Relaxed structures: Sn2GeGa5

The amount of As in Sn2GeGa5 was varied, by putting it in place of one Ga atom (next to 7 Ga) in cells of 32 and 8 atoms. In each cell the atoms and the lattice relaxed.

Sn2GeGa5 (P3m1), relaxed in WC (Quantum ESPRESSO):
{"group": "P3m1", "cell": {"a": 4.098, "c": 13.081}, "sites": [["Ga", "1a", 0, 0, 0.1977], ["Ga", "1a", 0, 0, 0.3992], ["Ga", "1b", "1/3", "2/3", 0.0966], ["Ga", "1b", "1/3", "2/3", 0.305], ["Ga", "1c", "2/3", "1/3", 0.621], ["Ge", "1a", 0, 0, 0.5858], ["Sn", "1a", 0, 0, 0.9659], ["Sn", "1c", "2/3", "1/3", 0.8288]]}

As substituting for Ga (next to 7 Ga) in Sn2GeGa5 (P3m1), 5% As, relaxed in PBEsol (GPAW):
{"group": "P3m1", "cell": {"a": 8.28, "c": 13.011}, "sites": [["As", "1a", 0, 0, 0.3196], ["Ga", "1a", 0, 0, 0.1049], ["Ga", "1b", "1/3", "2/3", 0.1964], ["Ga", "1b", "1/3", "2/3", 0.3982], ["Ga", "1c", "2/3", "1/3", 0.6231], ["Ga", "3d", 0.0173, 0.5086, 0.0922], ["Ga", "3d", 0.1666, 0.3332, 0.6195], ["Ga", "3d", 0.3317, 0.1658, 0.3984], ["Ga", "3d", 0.3398, 0.1699, 0.1943], ["Ga", "3d", 0.5, 0, 0.3038], ["Ge", "1b", "1/3", "2/3", 0.589], ["Ge", "3d", 0.3352, 0.1676, 0.5874], ["Sn", "1b", "1/3", "2/3", 0.9555], ["Sn", "1c", "2/3", "1/3", 0.827], ["Sn", "3d", 0.1332, 0.2663, 0.8296], ["Sn", "3d", 0.3566, 0.1783, 0.9703]]}

As substituting for Ga (next to 7 Ga) in Sn2GeGa5 (P3m1), 20% As, relaxed in PBEsol (GPAW) (doubtful):
8
Lattice="3.9622 0 0 -1.9811 3.4314 0 0 0 14.0982" pbc="T T T"
Ga 0 2.288 1.199
Ga 0 0 2.75
As 0 2.288 4.562
Ga 0 0 5.712
Ge 0 0 8.172
Ga 1.981 1.144 8.938
Sn 1.981 1.144 11.617
Sn 0 0 13.444

As substituting for Ga (next to 7 Ga) in Sn2GeGa5 (P3m1), 20% As, relaxed in WC (Quantum ESPRESSO):
8
Lattice="3.96 0 0 -1.98 3.4295 0 0 0 14.0632" pbc="T T T"
Ga 0 2.286 1.206
Ga 0 0 2.751
As 0 2.286 4.586
Ga 0 0 5.709
Ge 0 0 8.16
Ga 1.98 1.143 8.882
Sn 1.98 1.143 11.561
Sn 0 0 13.398

As substituting for Ga (next to 7 Ga) in Sn2GeGa5 (P3m1), 20% As, relaxed in r2SCAN (VASP):
8
Lattice="4.0034 0 0 -2.0017 3.4671 0 0 0 14.0026" pbc="T T T"
Ga 0 2.311 1.186
Ga 0 0 2.7
As 0 2.311 4.623
Ga 0 0 5.686
Ge 0 0 8.144
Ga 2.002 1.156 8.826
Sn 2.002 1.156 11.521
Sn 0 0 13.325
